Relaxed structures: InGa7Te3Se5

Biaxial strain was applied to InGa7Te3Se5 in the (0001) plane. Positive strain is tensile. Indices refer to the conventional cell of the ordered crystal (P3m1). The atoms and the rest of the lattice relaxed, so that the only stress is the imposed one.

InGa7Te3Se5 (P3m1), relaxed in HSE06+D3 (VASP):
{"group": "P3m1", "cell": {"a": 3.908, "c": 33.556}, "sites": [["Ga", "1a", 0, 0, 0.0363], ["Ga", "1a", 0, 0, 0.4531], ["Ga", "1a", 0, 0, 0.9631], ["Ga", "1b", "1/3", "2/3", 0.2023], ["Ga", "1b", "1/3", "2/3", 0.2752], ["Ga", "1c", "2/3", "1/3", 0.7257], ["Ga", "1c", "2/3", "1/3", 0.7986], ["In", "1a", 0, 0, 0.5309], ["Se", "1a", 0, 0, 0.17], ["Se", "1a", 0, 0, 0.8309], ["Se", "1b", "1/3", "2/3", 0.0685], ["Se", "1b", "1/3", "2/3", 0.9308], ["Se", "1c", "2/3", "1/3", 0.4204], ["Te", "1a", 0, 0, 0.3148], ["Te", "1a", 0, 0, 0.686], ["Te", "1c", "2/3", "1/3", 0.5782]]}

InGa7Te3Se5 (P3m1), -3% biaxial strain in the (0001) plane, relaxed in HSE06+D3 (VASP):
{"group": "P3m1", "cell": {"a": 3.79, "c": 34.039}, "sites": [["Ga", "1a", 0, 0, 0.0355], ["Ga", "1a", 0, 0, 0.4543], ["Ga", "1a", 0, 0, 0.9636], ["Ga", "1b", "1/3", "2/3", 0.2031], ["Ga", "1b", "1/3", "2/3", 0.2748], ["Ga", "1c", "2/3", "1/3", 0.7257], ["Ga", "1c", "2/3", "1/3", 0.7974], ["In", "1a", 0, 0, 0.5309], ["Se", "1a", 0, 0, 0.1696], ["Se", "1a", 0, 0, 0.8308], ["Se", "1b", "1/3", "2/3", 0.069], ["Se", "1b", "1/3", "2/3", 0.9301], ["Se", "1c", "2/3", "1/3", 0.4206], ["Te", "1a", 0, 0, 0.3155], ["Te", "1a", 0, 0, 0.6849], ["Te", "1c", "2/3", "1/3", 0.5793]]}

InGa7Te3Se5 (P3m1), -3% biaxial strain in the (0001) plane, relaxed in rev-vdW-DF2 (VASP):
{"group": "P3m1", "cell": {"a": 3.824, "c": 33.48}, "sites": [["Ga", "1a", 0, 0, 0.0363], ["Ga", "1a", 0, 0, 0.453], ["Ga", "1a", 0, 0, 0.9631], ["Ga", "1b", "1/3", "2/3", 0.2025], ["Ga", "1b", "1/3", "2/3", 0.2754], ["Ga", "1c", "2/3", "1/3", 0.7253], ["Ga", "1c", "2/3", "1/3", 0.7983], ["In", "1a", 0, 0, 0.5311], ["Se", "1a", 0, 0, 0.1676], ["Se", "1a", 0, 0, 0.8331], ["Se", "1b", "1/3", "2/3", 0.0711], ["Se", "1b", "1/3", "2/3", 0.9282], ["Se", "1c", "2/3", "1/3", 0.4179], ["Te", "1a", 0, 0, 0.3174], ["Te", "1a", 0, 0, 0.6832], ["Te", "1c", "2/3", "1/3", 0.5814]]}

InGa7Te3Se5 (P3m1), -3% biaxial strain in the (0001) plane, relaxed in r2SCAN+D3(BJ) (VASP):
{"group": "P3m1", "cell": {"a": 3.788, "c": 33.544}, "sites": [["Ga", "1a", 0, 0, 0.0357], ["Ga", "1a", 0, 0, 0.4534], ["Ga", "1a", 0, 0, 0.9633], ["Ga", "1b", "1/3", "2/3", 0.2024], ["Ga", "1b", "1/3", "2/3", 0.2745], ["Ga", "1c", "2/3", "1/3", 0.7264], ["Ga", "1c", "2/3", "1/3", 0.7985], ["In", "1a", 0, 0, 0.5308], ["Se", "1a", 0, 0, 0.1683], ["Se", "1a", 0, 0, 0.8325], ["Se", "1b", "1/3", "2/3", 0.0698], ["Se", "1b", "1/3", "2/3", 0.9293], ["Se", "1c", "2/3", "1/3", 0.4191], ["Te", "1a", 0, 0, 0.3158], ["Te", "1a", 0, 0, 0.685], ["Te", "1c", "2/3", "1/3", 0.5803]]}

InGa7Te3Se5 (P3m1), -1.5% biaxial strain in the (0001) plane, relaxed in HSE06+D3 (VASP):
{"group": "P3m1", "cell": {"a": 3.849, "c": 33.849}, "sites": [["Ga", "1a", 0, 0, 0.036], ["Ga", "1a", 0, 0, 0.4536], ["Ga", "1a", 0, 0, 0.9636], ["Ga", "1b", "1/3", "2/3", 0.203], ["Ga", "1b", "1/3", "2/3", 0.2752], ["Ga", "1c", "2/3", "1/3", 0.7255], ["Ga", "1c", "2/3", "1/3", 0.7977], ["In", "1a", 0, 0, 0.5307], ["Se", "1a", 0, 0, 0.1701], ["Se", "1a", 0, 0, 0.8305], ["Se", "1b", "1/3", "2/3", 0.0689], ["Se", "1b", "1/3", "2/3", 0.9307], ["Se", "1c", "2/3", "1/3", 0.4205], ["Te", "1a", 0, 0, 0.3153], ["Te", "1a", 0, 0, 0.6853], ["Te", "1c", "2/3", "1/3", 0.5785]]}

InGa7Te3Se5 (P3m1), -1.5% biaxial strain in the (0001) plane, relaxed in rev-vdW-DF2 (VASP):
{"group": "P3m1", "cell": {"a": 3.884, "c": 33.179}, "sites": [["Ga", "1a", 0, 0, 0.0366], ["Ga", "1a", 0, 0, 0.4525], ["Ga", "1a", 0, 0, 0.9626], ["Ga", "1b", "1/3", "2/3", 0.202], ["Ga", "1b", "1/3", "2/3", 0.2758], ["Ga", "1c", "2/3", "1/3", 0.7253], ["Ga", "1c", "2/3", "1/3", 0.799], ["In", "1a", 0, 0, 0.5315], ["Se", "1a", 0, 0, 0.1677], ["Se", "1a", 0, 0, 0.8333], ["Se", "1b", "1/3", "2/3", 0.0709], ["Se", "1b", "1/3", "2/3", 0.9282], ["Se", "1c", "2/3", "1/3", 0.4178], ["Te", "1a", 0, 0, 0.3173], ["Te", "1a", 0, 0, 0.6836], ["Te", "1c", "2/3", "1/3", 0.5811]]}

InGa7Te3Se5 (P3m1), -1.5% biaxial strain in the (0001) plane, relaxed in r2SCAN+D3(BJ) (VASP):
{"group": "P3m1", "cell": {"a": 3.846, "c": 33.274}, "sites": [["Ga", "1a", 0, 0, 0.0365], ["Ga", "1a", 0, 0, 0.4528], ["Ga", "1a", 0, 0, 0.9634], ["Ga", "1b", "1/3", "2/3", 0.202], ["Ga", "1b", "1/3", "2/3", 0.2748], ["Ga", "1c", "2/3", "1/3", 0.7259], ["Ga", "1c", "2/3", "1/3", 0.7987], ["In", "1a", 0, 0, 0.5308], ["Se", "1a", 0, 0, 0.1685], ["Se", "1a", 0, 0, 0.8322], ["Se", "1b", "1/3", "2/3", 0.07], ["Se", "1b", "1/3", "2/3", 0.9299], ["Se", "1c", "2/3", "1/3", 0.419], ["Te", "1a", 0, 0, 0.3156], ["Te", "1a", 0, 0, 0.6851], ["Te", "1c", "2/3", "1/3", 0.5798]]}

InGa7Te3Se5 (P3m1), +1.5% biaxial strain in the (0001) plane, relaxed in HSE06+D3 (VASP):
{"group": "P3m1", "cell": {"a": 3.966, "c": 33.272}, "sites": [["Ga", "1a", 0, 0, 0.0365], ["Ga", "1a", 0, 0, 0.4528], ["Ga", "1a", 0, 0, 0.9627], ["Ga", "1b", "1/3", "2/3", 0.2018], ["Ga", "1b", "1/3", "2/3", 0.2754], ["Ga", "1c", "2/3", "1/3", 0.7255], ["Ga", "1c", "2/3", "1/3", 0.7991], ["In", "1a", 0, 0, 0.5314], ["Se", "1a", 0, 0, 0.17], ["Se", "1a", 0, 0, 0.8309], ["Se", "1b", "1/3", "2/3", 0.0682], ["Se", "1b", "1/3", "2/3", 0.9309], ["Se", "1c", "2/3", "1/3", 0.4206], ["Te", "1a", 0, 0, 0.3145], ["Te", "1a", 0, 0, 0.6864], ["Te", "1c", "2/3", "1/3", 0.5781]]}

InGa7Te3Se5 (P3m1), +1.5% biaxial strain in the (0001) plane, relaxed in rev-vdW-DF2 (VASP):
{"group": "P3m1", "cell": {"a": 4.002, "c": 32.453}, "sites": [["Ga", "1a", 0, 0, 0.0375], ["Ga", "1a", 0, 0, 0.4509], ["Ga", "1a", 0, 0, 0.9615], ["Ga", "1b", "1/3", "2/3", 0.2007], ["Ga", "1b", "1/3", "2/3", 0.2764], ["Ga", "1c", "2/3", "1/3", 0.7252], ["Ga", "1c", "2/3", "1/3", 0.8009], ["In", "1a", 0, 0, 0.532], ["Se", "1a", 0, 0, 0.1674], ["Se", "1a", 0, 0, 0.8342], ["Se", "1b", "1/3", "2/3", 0.0707], ["Se", "1b", "1/3", "2/3", 0.9282], ["Se", "1c", "2/3", "1/3", 0.4172], ["Te", "1a", 0, 0, 0.317], ["Te", "1a", 0, 0, 0.6844], ["Te", "1c", "2/3", "1/3", 0.5808]]}

InGa7Te3Se5 (P3m1), +1.5% biaxial strain in the (0001) plane, relaxed in r2SCAN+D3(BJ) (VASP):
{"group": "P3m1", "cell": {"a": 3.963, "c": 32.682}, "sites": [["Ga", "1a", 0, 0, 0.0372], ["Ga", "1a", 0, 0, 0.4511], ["Ga", "1a", 0, 0, 0.9626], ["Ga", "1b", "1/3", "2/3", 0.2009], ["Ga", "1b", "1/3", "2/3", 0.2753], ["Ga", "1c", "2/3", "1/3", 0.7265], ["Ga", "1c", "2/3", "1/3", 0.8008], ["In", "1a", 0, 0, 0.5307], ["Se", "1a", 0, 0, 0.1685], ["Se", "1a", 0, 0, 0.8332], ["Se", "1b", "1/3", "2/3", 0.0695], ["Se", "1b", "1/3", "2/3", 0.9302], ["Se", "1c", "2/3", "1/3", 0.4182], ["Te", "1a", 0, 0, 0.315], ["Te", "1a", 0, 0, 0.6866], ["Te", "1c", "2/3", "1/3", 0.5786]]}

InGa7Te3Se5 (P3m1), +3% biaxial strain in the (0001) plane, relaxed in HSE06+D3 (VASP):
{"group": "P3m1", "cell": {"a": 4.025, "c": 32.971}, "sites": [["Ga", "1a", 0, 0, 0.0365], ["Ga", "1a", 0, 0, 0.4525], ["Ga", "1a", 0, 0, 0.9619], ["Ga", "1b", "1/3", "2/3", 0.2015], ["Ga", "1b", "1/3", "2/3", 0.2759], ["Ga", "1c", "2/3", "1/3", 0.7254], ["Ga", "1c", "2/3", "1/3", 0.7998], ["In", "1a", 0, 0, 0.532], ["Se", "1a", 0, 0, 0.1702], ["Se", "1a", 0, 0, 0.8309], ["Se", "1b", "1/3", "2/3", 0.0677], ["Se", "1b", "1/3", "2/3", 0.9307], ["Se", "1c", "2/3", "1/3", 0.4209], ["Te", "1a", 0, 0, 0.3144], ["Te", "1a", 0, 0, 0.6867], ["Te", "1c", "2/3", "1/3", 0.5781]]}

InGa7Te3Se5 (P3m1), +3% biaxial strain in the (0001) plane, relaxed in rev-vdW-DF2 (VASP):
{"group": "P3m1", "cell": {"a": 4.061, "c": 32.118}, "sites": [["Ga", "1a", 0, 0, 0.0375], ["Ga", "1a", 0, 0, 0.4505], ["Ga", "1a", 0, 0, 0.9605], ["Ga", "1b", "1/3", "2/3", 0.2005], ["Ga", "1b", "1/3", "2/3", 0.2771], ["Ga", "1c", "2/3", "1/3", 0.7251], ["Ga", "1c", "2/3", "1/3", 0.8017], ["In", "1a", 0, 0, 0.5324], ["Se", "1a", 0, 0, 0.1676], ["Se", "1a", 0, 0, 0.8344], ["Se", "1b", "1/3", "2/3", 0.0702], ["Se", "1b", "1/3", "2/3", 0.9278], ["Se", "1c", "2/3", "1/3", 0.4173], ["Te", "1a", 0, 0, 0.3172], ["Te", "1a", 0, 0, 0.6847], ["Te", "1c", "2/3", "1/3", 0.5807]]}

InGa7Te3Se5 (P3m1), +3% biaxial strain in the (0001) plane, relaxed in r2SCAN+D3(BJ) (VASP):
{"group": "P3m1", "cell": {"a": 4.022, "c": 32.353}, "sites": [["Ga", "1a", 0, 0, 0.0372], ["Ga", "1a", 0, 0, 0.4509], ["Ga", "1a", 0, 0, 0.9617], ["Ga", "1b", "1/3", "2/3", 0.2005], ["Ga", "1b", "1/3", "2/3", 0.2757], ["Ga", "1c", "2/3", "1/3", 0.7263], ["Ga", "1c", "2/3", "1/3", 0.8014], ["In", "1a", 0, 0, 0.5315], ["Se", "1a", 0, 0, 0.1686], ["Se", "1a", 0, 0, 0.8332], ["Se", "1b", "1/3", "2/3", 0.069], ["Se", "1b", "1/3", "2/3", 0.9299], ["Se", "1c", "2/3", "1/3", 0.4186], ["Te", "1a", 0, 0, 0.315], ["Te", "1a", 0, 0, 0.6868], ["Te", "1c", "2/3", "1/3", 0.5788]]}

InGa7Te3Se5 (P3m1), +3% biaxial strain in the (0001) plane, other dimensions held, relaxed in HSE06+D3 (VASP):
{"group": "P3m1", "cell": {"a": 4.025, "c": 33.57}, "sites": [["Ga", "1a", 0, 0, 0.0362], ["Ga", "1a", 0, 0, 0.453], ["Ga", "1a", 0, 0, 0.9628], ["Ga", "1b", "1/3", "2/3", 0.2019], ["Ga", "1b", "1/3", "2/3", 0.2751], ["Ga", "1c", "2/3", "1/3", 0.7262], ["Ga", "1c", "2/3", "1/3", 0.7993], ["In", "1a", 0, 0, 0.5311], ["Se", "1a", 0, 0, 0.1711], ["Se", "1a", 0, 0, 0.83], ["Se", "1b", "1/3", "2/3", 0.0668], ["Se", "1b", "1/3", "2/3", 0.932], ["Se", "1c", "2/3", "1/3", 0.4218], ["Te", "1a", 0, 0, 0.3131], ["Te", "1a", 0, 0, 0.6881], ["Te", "1c", "2/3", "1/3", 0.5765]]}

InGa7Te3Se5 (P3m1), +3% biaxial strain in the (0001) plane, other dimensions held, relaxed in rev-vdW-DF2 (VASP):
{"group": "P3m1", "cell": {"a": 4.061, "c": 32.859}, "sites": [["Ga", "1a", 0, 0, 0.0368], ["Ga", "1a", 0, 0, 0.4516], ["Ga", "1a", 0, 0, 0.9614], ["Ga", "1b", "1/3", "2/3", 0.2011], ["Ga", "1b", "1/3", "2/3", 0.2762], ["Ga", "1c", "2/3", "1/3", 0.7255], ["Ga", "1c", "2/3", "1/3", 0.8006], ["In", "1a", 0, 0, 0.532], ["Se", "1a", 0, 0, 0.1688], ["Se", "1a", 0, 0, 0.8328], ["Se", "1b", "1/3", "2/3", 0.0691], ["Se", "1b", "1/3", "2/3", 0.9292], ["Se", "1c", "2/3", "1/3", 0.4189], ["Te", "1a", 0, 0, 0.3157], ["Te", "1a", 0, 0, 0.6858], ["Te", "1c", "2/3", "1/3", 0.5794]]}

InGa7Te3Se5 (P3m1), +3% biaxial strain in the (0001) plane, other dimensions held, relaxed in r2SCAN+D3(BJ) (VASP):
{"group": "P3m1", "cell": {"a": 4.022, "c": 33.0}, "sites": [["Ga", "1a", 0, 0, 0.0363], ["Ga", "1a", 0, 0, 0.4521], ["Ga", "1a", 0, 0, 0.962], ["Ga", "1b", "1/3", "2/3", 0.2014], ["Ga", "1b", "1/3", "2/3", 0.2752], ["Ga", "1c", "2/3", "1/3", 0.7266], ["Ga", "1c", "2/3", "1/3", 0.8004], ["In", "1a", 0, 0, 0.5312], ["Se", "1a", 0, 0, 0.1699], ["Se", "1a", 0, 0, 0.8318], ["Se", "1b", "1/3", "2/3", 0.0676], ["Se", "1b", "1/3", "2/3", 0.9307], ["Se", "1c", "2/3", "1/3", 0.4202], ["Te", "1a", 0, 0, 0.314], ["Te", "1a", 0, 0, 0.6878], ["Te", "1c", "2/3", "1/3", 0.5778]]}
